Relaxed structures: Ba2CdSe3

In Ba2CdSe3, one Cd atom in 8 was replaced by Ga, In or Bi. All runs used one cell of 48 atoms, in which the atoms and the lattice relaxed.

Ba2CdSe3 (Pnma), relaxed in r2SCAN:
{"group": "Pnma", "cell": {"a": 9.313, "b": 4.527, "c": 18.046}, "sites": [["Ba", "4c", 0.078, 0.25, 0.2148], ["Ba", "4c", 0.2398, 0.25, 0.9596], ["Cd", "4c", 0.1243, 0.25, 0.633], ["Se", "4c", 0.0145, 0.25, 0.4036], ["Se", "4c", 0.1184, 0.75, 0.0719], ["Se", "4c", 0.186, 0.25, 0.7766]]}

Ba2CdSe3 (Pnma), relaxed in PBEsol:
{"group": "Pnma", "cell": {"a": 9.157, "b": 4.464, "c": 17.722}, "sites": [["Ba", "4c", 0.0759, 0.75, 0.2145], ["Ba", "4c", 0.2412, 0.75, 0.9604], ["Cd", "4c", 0.125, 0.75, 0.6334], ["Se", "4c", 0.0152, 0.75, 0.4045], ["Se", "4c", 0.1148, 0.25, 0.0719], ["Se", "4c", 0.1895, 0.75, 0.778]]}

Ba2CdSe3 (Pnma), relaxed in r2SCAN+rVV10:
{"group": "Pnma", "cell": {"a": 9.24, "b": 4.502, "c": 17.908}, "sites": [["Ba", "4c", 0.0765, 0.75, 0.2142], ["Ba", "4c", 0.2403, 0.75, 0.9596], ["Cd", "4c", 0.1246, 0.75, 0.6331], ["Se", "4c", 0.0145, 0.75, 0.4039], ["Se", "4c", 0.1166, 0.25, 0.0718], ["Se", "4c", 0.1884, 0.75, 0.7771]]}

Ga substituting for Cd in Ba2CdSe3 (Pnma), 1 in 8, relaxed in r2SCAN:
48
Lattice="0 -9.1399 0 9.2561 0 -0.0031 -0.0061 4.57 17.9813" pbc="T T T"
Ba 2.322 -7.997 0.746
Ba 2.266 -3.427 0.73
Se 8.194 -3.427 1.294
Se 7.992 -7.997 1.358
Se 4.647 -5.77 1.809
Se 4.647 -1.085 1.809
Ga 5.721 -7.997 2.365
Cd 5.742 -3.427 2.374
Ba 8.511 -5.686 3.834
Ba 8.511 -1.169 3.834
Se 1.696 -7.997 3.988
Se 1.719 -3.427 4.012
Se 6.293 1.142 4.806
Se 6.363 -3.427 4.996
Ba 3.896 -5.695 5.114
Ba 3.896 -1.16 5.114
Cd 1.119 -3.427 6.594
Cd 1.14 1.142 6.577
Se 9.11 -5.724 7.234
Se 9.11 -1.131 7.234
Se 3.512 -3.427 7.705
Se 3.541 1.142 7.677
Ba 6.838 -3.427 8.264
Ba 6.84 1.142 8.251
Ba 2.397 -5.717 9.7
Ba 2.397 -1.138 9.7
Se 5.717 -5.721 10.271
Se 5.717 -1.134 10.271
Se 0.123 -3.427 10.731
Se 0.125 1.142 10.731
Cd 8.109 -5.714 11.382
Cd 8.109 -1.141 11.382
Ba 5.347 -3.427 12.842
Ba 5.344 1.142 12.844
Se 2.889 -5.711 13.005
Se 2.889 -1.144 13.005
Se 7.531 -1.138 13.971
Se 7.531 3.423 13.971
Ba 0.715 -3.427 14.138
Ba 0.723 1.142 14.14
Cd 3.476 -1.154 15.586
Cd 3.476 3.439 15.586
Se 4.768 -3.427 16.233
Se 4.737 1.142 16.235
Se 1.104 -1.165 16.742
Se 1.104 3.45 16.742
Ba 7.026 -1.12 17.274
Ba 7.026 3.405 17.274

Ga substituting for Cd in Ba2CdSe3 (Pnma), 1 in 8, relaxed in PBEsol:
48
Lattice="0 -9.0142 0 9.0999 0 -0.0044 -0.0084 4.5071 17.666" pbc="T T T"
Ba 2.272 -7.887 0.711
Ba 2.242 -3.38 0.696
Se 7.898 -7.887 1.332
Se 8.088 -3.38 1.271
Se 4.555 -5.685 1.765
Se 4.555 -1.076 1.765
Ga 5.627 -7.887 2.324
Cd 5.663 -3.38 2.348
Ba 8.389 -5.609 3.767
Ba 8.389 -1.152 3.767
Se 1.698 -7.887 3.898
Se 1.717 -3.38 3.916
Se 6.212 1.127 4.751
Se 6.285 -3.38 4.934
Ba 3.843 -5.616 5.032
Ba 3.843 -1.145 5.032
Cd 1.103 -3.38 6.472
Cd 1.123 1.127 6.459
Se 8.946 -5.645 7.121
Se 8.946 -1.116 7.121
Se 3.51 1.127 7.545
Se 3.484 -3.38 7.569
Ba 6.738 -3.38 8.141
Ba 6.733 1.127 8.114
Ba 2.342 -5.638 9.514
Ba 2.342 -1.123 9.514
Se 5.588 -5.644 10.09
Se 5.588 -1.117 10.09
Se 0.13 -3.38 10.529
Se 0.13 1.127 10.524
Cd 7.966 -5.636 11.186
Cd 7.966 -1.125 11.186
Ba 5.237 -3.38 12.609
Ba 5.233 1.127 12.611
Se 2.808 -5.631 12.751
Se 2.808 -1.13 12.751
Se 7.37 -1.123 13.748
Se 7.37 3.377 13.748
Ba 0.682 -3.38 13.893
Ba 0.691 1.127 13.895
Cd 3.413 -1.139 15.305
Cd 3.413 3.393 15.305
Se 4.697 -3.38 15.97
Se 4.667 1.127 15.964
Se 1.051 -1.146 16.443
Se 1.051 3.4 16.443
Ba 6.897 -1.103 16.981
Ba 6.897 3.356 16.981

Ga substituting for Cd in Ba2CdSe3 (Pnma), 1 in 8, relaxed in r2SCAN+rVV10:
48
Lattice="0 -9.0912 0 9.179 0 -0.0035 -0.0068 4.5456 17.846" pbc="T T T"
Ba 2.293 -7.955 0.742
Ba 2.26 -3.409 0.723
Se 7.944 -7.955 1.344
Se 8.144 -3.409 1.281
Se 4.606 -5.735 1.792
Se 4.606 -1.083 1.792
Ga 5.675 -7.955 2.345
Cd 5.704 -3.409 2.361
Ba 8.454 -5.657 3.797
Ba 8.454 -1.162 3.797
Se 1.7 -7.955 3.954
Se 1.724 -3.409 3.973
Se 6.26 1.136 4.78
Se 6.33 -3.409 4.968
Ba 3.873 -5.665 5.086
Ba 3.873 -1.154 5.086
Cd 1.109 -3.409 6.544
Cd 1.129 1.136 6.53
Se 9.031 -5.693 7.185
Se 9.031 -1.125 7.185
Se 3.498 -3.409 7.648
Se 3.525 1.136 7.621
Ba 6.787 -3.409 8.207
Ba 6.785 1.136 8.181
Ba 2.372 -5.686 9.627
Ba 2.372 -1.132 9.627
Se 5.654 -5.693 10.191
Se 5.654 -1.126 10.191
Se 0.124 -3.409 10.646
Se 0.125 1.136 10.643
Cd 8.041 -5.684 11.297
Cd 8.041 -1.134 11.297
Ba 5.289 -3.409 12.732
Ba 5.285 1.136 12.734
Se 2.842 -5.679 12.897
Se 2.842 -1.139 12.897
Se 7.446 -1.132 13.873
Se 7.446 3.405 13.873
Ba 0.694 -3.409 14.044
Ba 0.704 1.136 14.047
Cd 3.446 -1.149 15.467
Cd 3.446 3.422 15.467
Se 4.732 -3.409 16.117
Se 4.7 1.136 16.115
Se 1.078 -1.158 16.617
Se 1.078 3.431 16.617
Ba 6.964 -1.113 17.141
Ba 6.964 3.386 17.141

In substituting for Cd in Ba2CdSe3 (Pnma), 1 in 8, relaxed in r2SCAN:
48
Lattice="0 -9.1614 0 9.2795 0 0.0064 0.0123 4.5807 18.0146" pbc="T T T"
Ba 2.258 -8.016 0.717
Ba 2.208 -3.436 0.705
Se 8.108 -8.016 1.332
Se 8.215 -3.436 1.303
Se 4.541 -5.619 1.762
Se 4.541 -1.252 1.762
In 5.635 -8.016 2.345
Cd 5.814 -3.436 2.422
Ba 8.577 -5.709 3.88
Ba 8.577 -1.162 3.88
Se 1.739 -8.016 4.015
Se 1.731 -3.436 4.044
Se 6.372 1.145 4.935
Se 6.403 -3.436 5.022
Ba 3.921 -5.703 5.147
Ba 3.921 -1.168 5.147
Cd 1.141 -3.436 6.626
Cd 1.16 1.145 6.606
Se 9.159 -5.735 7.273
Se 9.159 -1.136 7.273
Se 3.542 -3.436 7.728
Se 3.557 1.145 7.711
Ba 6.878 -3.436 8.296
Ba 6.877 1.145 8.295
Ba 2.42 -5.729 9.727
Ba 2.42 -1.142 9.727
Se 5.75 -5.728 10.299
Se 5.75 -1.143 10.299
Se 0.135 -3.436 10.749
Se 0.138 1.145 10.755
Cd 8.142 -5.726 11.409
Cd 8.142 -1.145 11.409
Ba 5.376 -3.436 12.875
Ba 5.374 1.145 12.871
Se 2.918 -5.72 13.027
Se 2.918 -1.151 13.027
Se 7.561 -1.142 13.998
Se 7.561 3.433 13.998
Ba 0.729 -3.436 14.146
Ba 0.74 1.145 14.147
Cd 3.502 -1.152 15.613
Cd 3.502 3.442 15.613
Se 4.769 1.145 16.242
Se 4.783 -3.436 16.288
Se 1.11 -1.167 16.733
Se 1.11 3.457 16.733
Ba 7.06 -1.12 17.299
Ba 7.06 3.411 17.299

In substituting for Cd in Ba2CdSe3 (Pnma), 1 in 8, relaxed in PBEsol:
48
Lattice="0 -9.034 0 9.1236 0 0.0071 0.0137 4.517 17.6972" pbc="T T T"
Ba 2.224 -7.905 0.681
Ba 2.176 -3.388 0.667
Se 8.009 -7.905 1.311
Se 8.106 -3.388 1.282
Se 4.454 -5.543 1.717
Se 4.454 -1.233 1.717
In 5.548 -7.905 2.315
Cd 5.727 -3.388 2.396
Ba 8.458 -5.629 3.811
Ba 8.458 -1.147 3.811
Se 1.747 -7.905 3.919
Se 1.738 -3.388 3.944
Se 6.299 1.129 4.878
Se 6.328 -3.388 4.961
Ba 3.873 -5.624 5.064
Ba 3.873 -1.151 5.064
Cd 1.128 -3.388 6.501
Cd 1.145 1.129 6.482
Se 8.997 -5.655 7.158
Se 8.997 -1.12 7.158
Se 3.516 -3.388 7.59
Se 3.528 1.129 7.576
Ba 6.779 -3.388 8.172
Ba 6.773 1.129 8.165
Ba 2.367 -5.649 9.539
Ba 2.367 -1.127 9.539
Se 5.622 -5.648 10.119
Se 5.622 -1.127 10.119
Se 0.144 -3.388 10.545
Se 0.145 1.129 10.548
Cd 8.001 -5.647 11.215
Cd 8.001 -1.129 11.215
Ba 5.267 -3.388 12.642
Ba 5.264 1.129 12.64
Se 2.837 -5.64 12.773
Se 2.837 -1.135 12.773
Se 7.402 -1.126 13.776
Se 7.402 3.384 13.776
Ba 0.698 -3.388 13.899
Ba 0.709 1.129 13.9
Cd 3.442 -1.138 15.33
Cd 3.442 3.396 15.33
Se 4.714 -3.388 16.024
Se 4.696 1.129 15.979
Se 1.059 -1.151 16.432
Se 1.059 3.41 16.432
Ba 6.932 -1.104 17.009
Ba 6.932 3.363 17.009

In substituting for Cd in Ba2CdSe3 (Pnma), 1 in 8, relaxed in r2SCAN+rVV10:
48
Lattice="0 -9.1126 0 9.2047 0 0.0078 0.0151 4.5563 17.8749" pbc="T T T"
Ba 2.245 -7.974 0.708
Ba 2.195 -3.417 0.697
Se 8.061 -7.974 1.322
Se 8.164 -3.417 1.293
Se 4.504 -5.589 1.744
Se 4.504 -1.245 1.744
In 5.593 -7.974 2.327
Cd 5.775 -3.417 2.414
Ba 8.517 -5.679 3.844
Ba 8.517 -1.156 3.844
Se 1.741 -7.974 3.974
Se 1.735 -3.417 4.001
Se 6.339 1.139 4.907
Se 6.37 -3.417 4.999
Ba 3.896 -5.675 5.114
Ba 3.896 -1.159 5.114
Cd 1.135 -3.417 6.574
Cd 1.15 1.139 6.554
Se 9.085 -5.704 7.224
Se 9.085 -1.13 7.224
Se 3.532 -3.417 7.668
Se 3.543 1.139 7.651
Ba 6.834 -3.417 8.241
Ba 6.826 1.139 8.226
Ba 2.398 -5.698 9.65
Ba 2.398 -1.136 9.65
Se 5.692 -5.699 10.218
Se 5.692 -1.135 10.218
Se 0.14 -3.417 10.662
Se 0.142 1.139 10.662
Cd 8.08 -5.697 11.323
Cd 8.08 -1.138 11.323
Ba 5.323 -3.417 12.761
Ba 5.319 1.139 12.762
Se 2.875 -5.689 12.918
Se 2.875 -1.145 12.918
Se 7.481 -1.136 13.899
Se 7.481 3.414 13.899
Ba 0.713 -3.417 14.049
Ba 0.724 1.139 14.048
Cd 3.477 -1.147 15.491
Cd 3.477 3.425 15.491
Se 4.734 1.139 16.124
Se 4.752 -3.417 16.166
Se 1.088 -1.16 16.604
Se 1.088 3.439 16.604
Ba 7.001 -1.114 17.167
Ba 7.001 3.392 17.167

Bi substituting for Cd in Ba2CdSe3 (Pnma), 1 in 8, relaxed in r2SCAN:
48
Lattice="0 -9.1311 0 9.3682 0 -0.0307 -0.0598 4.5656 18.0318" pbc="T T T"
Ba 2.22 -7.99 0.702
Ba 2.148 -3.424 0.702
Se 8.42 -7.99 1.187
Se 8.257 -3.424 1.265
Se 4.428 -5.513 1.72
Se 4.428 -1.335 1.72
Bi 5.556 -7.99 2.401
Cd 5.873 -3.424 2.37
Ba 8.642 -5.712 3.838
Ba 8.642 -1.136 3.838
Se 1.699 -7.99 4.058
Se 1.682 -3.424 4.059
Se 6.399 -3.424 4.97
Se 6.399 1.141 5.015
Ba 3.878 -5.677 5.153
Ba 3.878 -1.172 5.153
Cd 1.121 1.141 6.642
Cd 1.1 -3.424 6.65
Se 9.193 -5.713 7.255
Se 9.193 -1.135 7.255
Se 3.52 -3.424 7.725
Se 3.537 1.141 7.724
Ba 6.898 -3.424 8.259
Ba 6.909 1.141 8.326
Ba 2.407 -5.709 9.746
Ba 2.407 -1.139 9.746
Se 5.774 -5.696 10.292
Se 5.774 -1.153 10.292
Se 0.105 -3.424 10.744
Se 0.095 1.141 10.756
Cd 8.181 -5.698 11.377
Cd 8.181 -1.151 11.377
Ba 5.4 -3.424 12.88
Ba 5.403 1.141 12.878
Se 2.941 -5.699 13.031
Se 2.941 -1.149 13.031
Se 7.614 -1.146 13.967
Se 7.614 3.428 13.967
Ba 0.723 -3.424 14.136
Ba 0.726 1.141 14.131
Cd 3.515 -1.131 15.632
Cd 3.515 3.414 15.632
Se 4.82 1.141 16.24
Se 4.793 -3.424 16.326
Se 1.093 -1.139 16.679
Se 1.093 3.422 16.679
Ba 7.132 -1.144 17.251
Ba 7.132 3.427 17.251

Bi substituting for Cd in Ba2CdSe3 (Pnma), 1 in 8, relaxed in PBEsol:
48
Lattice="0 -9.0404 0 9.1441 0 -0.0093 -0.0181 4.5202 17.7493" pbc="T T T"
Ba 2.217 -7.91 0.66
Ba 2.141 -3.39 0.656
Se 8.165 -7.91 1.168
Se 8.096 -3.39 1.271
Se 4.358 -5.484 1.685
Se 4.358 -1.297 1.685
Bi 5.569 -7.91 2.314
Cd 5.736 -3.39 2.388
Ba 8.483 -5.64 3.82
Ba 8.483 -1.141 3.82
Se 1.746 -7.91 3.938
Se 1.714 -3.39 3.965
Se 6.314 -3.39 4.947
Se 6.28 1.13 5.016
Ba 3.849 -5.614 5.114
Ba 3.849 -1.166 5.114
Cd 1.109 -3.39 6.529
Cd 1.132 1.13 6.507
Se 9.001 -5.658 7.163
Se 9.001 -1.122 7.163
Se 3.5 -3.39 7.619
Se 3.51 1.13 7.611
Ba 6.775 -3.39 8.182
Ba 6.789 1.13 8.244
Ba 2.355 -5.654 9.578
Ba 2.355 -1.126 9.578
Se 5.617 -5.639 10.15
Se 5.617 -1.141 10.15
Se 0.127 -3.39 10.567
Se 0.129 1.13 10.587
Cd 8.008 -5.645 11.23
Cd 8.008 -1.135 11.23
Ba 5.26 -3.39 12.68
Ba 5.257 1.13 12.678
Se 2.838 -5.642 12.811
Se 2.838 -1.138 12.811
Se 7.404 -1.127 13.789
Se 7.404 3.387 13.789
Ba 0.686 -3.39 13.926
Ba 0.702 1.13 13.924
Cd 3.437 -1.134 15.376
Cd 3.437 3.395 15.376
Se 4.694 1.13 16.014
Se 4.708 -3.39 16.067
Se 1.04 -1.142 16.443
Se 1.04 3.402 16.443
Ba 6.944 -1.093 16.992
Ba 6.944 3.353 16.992

Bi substituting for Cd in Ba2CdSe3 (Pnma), 1 in 8, relaxed in r2SCAN+rVV10:
48
Lattice="0 -9.0807 0 9.2883 0 -0.0233 -0.0454 4.5403 17.8923" pbc="T T T"
Ba 2.218 -7.946 0.702
Ba 2.138 -3.405 0.691
Se 8.352 -7.946 1.19
Se 8.206 -3.405 1.261
Se 4.404 -5.486 1.685
Se 4.404 -1.324 1.685
Bi 5.531 -7.946 2.396
Cd 5.831 -3.405 2.361
Ba 8.591 -5.679 3.807
Ba 8.591 -1.132 3.807
Se 1.715 -7.946 4.013
Se 1.704 -3.405 4.014
Se 6.372 -3.405 4.945
Se 6.385 1.135 5.003
Ba 3.872 -5.647 5.124
Ba 3.872 -1.163 5.124
Cd 1.104 -3.405 6.594
Cd 1.12 1.135 6.586
Se 9.123 -5.68 7.21
Se 9.123 -1.131 7.21
Se 3.517 -3.405 7.668
Se 3.531 1.135 7.663
Ba 6.851 -3.405 8.202
Ba 6.862 1.135 8.267
Ba 2.389 -5.678 9.67
Ba 2.389 -1.132 9.67
Se 5.714 -5.664 10.217
Se 5.714 -1.146 10.217
Se 0.111 -3.405 10.655
Se 0.105 1.135 10.669
Cd 8.116 -5.667 11.298
Cd 8.116 -1.143 11.298
Ba 5.346 -3.405 12.775
Ba 5.347 1.135 12.771
Se 2.898 -5.668 12.924
Se 2.898 -1.143 12.924
Se 7.532 -1.137 13.876
Se 7.532 3.408 13.876
Ba 0.706 -3.405 14.04
Ba 0.711 1.135 14.037
Cd 3.487 -1.128 15.512
Cd 3.487 3.398 15.512
Se 4.777 1.135 16.128
Se 4.76 -3.405 16.207
Se 1.072 -1.138 16.558
Se 1.072 3.409 16.558
Ba 7.065 -1.134 17.13
Ba 7.065 3.404 17.13
